Relaxed structures: BaO

Biaxial strain was applied to BaO in the (11-20) plane. Positive strain is tensile. The atoms and the rest of the lattice relaxed, so that the only stress is the imposed one.

BaO (P63/mmc), relaxed in sX-LDA (VASP):
{"group": "P6_3/mmc", "cell": {"a": 3.7, "c": 6.46}, "sites": [["Ba", "2c", "1/3", "2/3", 0.25], ["O", "2a", 0, 0, 0]]}

BaO (P63/mmc), -1% biaxial strain in the (11-20) plane, relaxed in HSE06 (our DFT code):
{"group": "Cmcm", "cell": {"a": 3.815, "b": 6.485, "c": 6.529}, "sites": [["Ba", "4c", 0, 0.3331, 0.75], ["O", "4a", 0, 0, 0]]}

BaO (P63/mmc), -1% biaxial strain in the (11-20) plane, relaxed in PBEsol (our DFT code):
{"group": "Cmcm", "cell": {"a": 3.782, "b": 6.424, "c": 6.473}, "sites": [["Ba", "4c", 0, 0.3334, 0.75], ["O", "4a", 0, 0, 0]]}

BaO (P63/mmc), -1% biaxial strain in the (11-20) plane, relaxed in r2SCAN (our DFT code):
{"group": "Cmcm", "cell": {"a": 3.822, "b": 6.493, "c": 6.55}, "sites": [["Ba", "4c", 0, 0.3333, 0.75], ["O", "4a", 0, 0, 0]]}

BaO (P63/mmc), -1% biaxial strain in the (11-20) plane, relaxed in sX-LDA (VASP):
{"group": "Cmcm", "cell": {"a": 3.738, "b": 6.346, "c": 6.396}, "sites": [["Ba", "4c", 0, 0.3336, 0.75], ["O", "4a", 0, 0, 0]]}

BaO (P63/mmc), -2% biaxial strain in the (11-20) plane, relaxed in HSE06 (our DFT code):
{"group": "Cmcm", "cell": {"a": 3.852, "b": 6.419, "c": 6.463}, "sites": [["Ba", "4c", 0, 0.333, 0.75], ["O", "4a", 0, 0, 0]]}

BaO (P63/mmc), -2% biaxial strain in the (11-20) plane, relaxed in PBEsol (our DFT code):
{"group": "Cmcm", "cell": {"a": 3.821, "b": 6.359, "c": 6.407}, "sites": [["Ba", "4c", 0, 0.3338, 0.75], ["O", "4a", 0, 0, 0]]}

BaO (P63/mmc), -2% biaxial strain in the (11-20) plane, relaxed in r2SCAN (our DFT code):
{"group": "Cmcm", "cell": {"a": 3.86, "b": 6.428, "c": 6.484}, "sites": [["Ba", "4c", 0, 0.3337, 0.75], ["O", "4a", 0, 0, 0]]}

BaO (P63/mmc), -2% biaxial strain in the (11-20) plane, relaxed in sX-LDA (VASP):
{"group": "Cmcm", "cell": {"a": 3.776, "b": 6.281, "c": 6.331}, "sites": [["Ba", "4c", 0, 0.3342, 0.75], ["O", "4a", 0, 0, 0]]}

BaO (P63/mmc), -3% biaxial strain in the (11-20) plane, relaxed in HSE06 (our DFT code):
{"group": "Cmcm", "cell": {"a": 3.892, "b": 6.354, "c": 6.397}, "sites": [["Ba", "4c", 0, 0.3335, 0.75], ["O", "4a", 0, 0, 0]]}

BaO (P63/mmc), -3% biaxial strain in the (11-20) plane, relaxed in PBEsol (our DFT code):
{"group": "Cmcm", "cell": {"a": 3.864, "b": 6.294, "c": 6.342}, "sites": [["Ba", "4c", 0, 0.3346, 0.75], ["O", "4a", 0, 0, 0]]}

BaO (P63/mmc), -3% biaxial strain in the (11-20) plane, relaxed in r2SCAN (our DFT code):
{"group": "Cmcm", "cell": {"a": 3.902, "b": 6.362, "c": 6.418}, "sites": [["Ba", "4c", 0, 0.3344, 0.75], ["O", "4a", 0, 0, 0]]}

BaO (P63/mmc), -3% biaxial strain in the (11-20) plane, relaxed in LDA (Quantum ESPRESSO):
{"group": "Cmcm", "cell": {"a": 3.846, "b": 6.257, "c": 6.306}, "sites": [["Ba", "4c", 0, 0.3358, 0.75], ["O", "4a", 0, 0, 0]]}

BaO (P63/mmc), -3% biaxial strain in the (11-20) plane, relaxed in sX-LDA (VASP):
{"group": "Cmcm", "cell": {"a": 3.819, "b": 6.217, "c": 6.267}, "sites": [["Ba", "4c", 0, 0.3351, 0.75], ["O", "4a", 0, 0, 0]]}

BaO (P63/mmc), -3% biaxial strain in the (11-20) plane, other dimensions held, relaxed in HSE06 (our DFT code):
{"group": "Cmcm", "cell": {"a": 3.782, "b": 6.354, "c": 6.397}, "sites": [["Ba", "4c", 0, 0.334, 0.75], ["O", "4a", 0, 0, 0]]}

BaO (P63/mmc), -3% biaxial strain in the (11-20) plane, other dimensions held, relaxed in PBEsol (our DFT code):
{"group": "Cmcm", "cell": {"a": 3.746, "b": 6.294, "c": 6.342}, "sites": [["Ba", "4c", 0, 0.3345, 0.75], ["O", "4a", 0, 0, 0]]}

BaO (P63/mmc), -3% biaxial strain in the (11-20) plane, other dimensions held, relaxed in r2SCAN (our DFT code):
{"group": "Cmcm", "cell": {"a": 3.787, "b": 6.362, "c": 6.418}, "sites": [["Ba", "4c", 0, 0.3344, 0.75], ["O", "4a", 0, 0, 0]]}

BaO (P63/mmc), -3% biaxial strain in the (11-20) plane, other dimensions held, relaxed in sX-LDA (VASP):
{"group": "Cmcm", "cell": {"a": 3.701, "b": 6.217, "c": 6.267}, "sites": [["Ba", "4c", 0, 0.3347, 0.75], ["O", "4a", 0, 0, 0]]}
